Relaxed structures: W3TlO9

Biaxial strain was applied to W3TlO9 in the (10-10) plane. Positive strain is tensile. Indices refer to the conventional cell of the ordered crystal (P6mm). The atoms and the rest of the lattice relaxed, so that the only stress is the imposed one.

W3TlO9 (P6mm), relaxed in PBE (VASP):
{"group": "P6mm", "cell": {"a": 7.48, "c": 3.847}, "sites": [["O", "3c", 0, 0.5, 0.004], ["O", "6e", 0.2117, 0.4234, 0.5048], ["Tl", "1a", 0, 0, 0.8783], ["W", "3c", 0, 0.5, 0.5023]]}

W3TlO9 (P6mm), -1.2% biaxial strain in the (10-10) plane, relaxed in PBE (VASP):
{"group": "Cmm2", "cell": {"a": 7.391, "b": 13.013, "c": 3.8}, "sites": [["O", "2b", 0, 0.5, 0.9977], ["O", "4c", 0.25, 0.25, 0.9973], ["O", "4e", 0, 0.2106, 0.4963], ["O", "8f", 0.1836, 0.3941, 0.4966], ["Tl", "2a", 0, 0, 0.1068], ["W", "2b", 0, 0.5, 0.4988], ["W", "4c", 0.25, 0.25, 0.4983]]}

W3TlO9 (P6mm), -2.4% biaxial strain in the (10-10) plane, relaxed in PBE (VASP):
{"group": "Cmm2", "cell": {"a": 7.301, "b": 13.072, "c": 3.754}, "sites": [["O", "2b", 0, 0.5, 0.9997], ["O", "4c", 0.25, 0.25, 0.9992], ["O", "4e", 0, 0.209, 0.4982], ["O", "8f", 0.1846, 0.394, 0.4986], ["Tl", "2a", 0, 0, 0.0847], ["W", "2b", 0, 0.5, 0.5005], ["W", "4c", 0.25, 0.25, 0.4998]]}

W3TlO9 (P6mm), -3.6% biaxial strain in the (10-10) plane, relaxed in PBE (VASP):
{"group": "Cmm2", "cell": {"a": 7.211, "b": 13.133, "c": 3.708}, "sites": [["O", "2b", 0, 0.5, 0.001], ["O", "4c", 0.25, 0.25, 0.0004], ["O", "4e", 0, 0.207, 0.4996], ["O", "8f", 0.1855, 0.3938, 0.5], ["Tl", "2a", 0, 0, 0.0696], ["W", "2b", 0, 0.5, 0.5016], ["W", "4c", 0.25, 0.25, 0.5008]]}

W3TlO9 (P6mm), -3.6% biaxial strain in the (10-10) plane, other dimensions held, relaxed in PBE (VASP):
{"group": "Cmm2", "cell": {"a": 7.211, "b": 12.956, "c": 3.708}, "sites": [["O", "2b", 0, 0.5, 0.0032], ["O", "4c", 0.25, 0.25, 0.0029], ["O", "4e", 0, 0.2064, 0.5023], ["O", "8f", 0.187, 0.3946, 0.5026], ["Tl", "2a", 0, 0, 0.04], ["W", "2b", 0, 0.5, 0.5035], ["W", "4c", 0.25, 0.25, 0.5031]]}
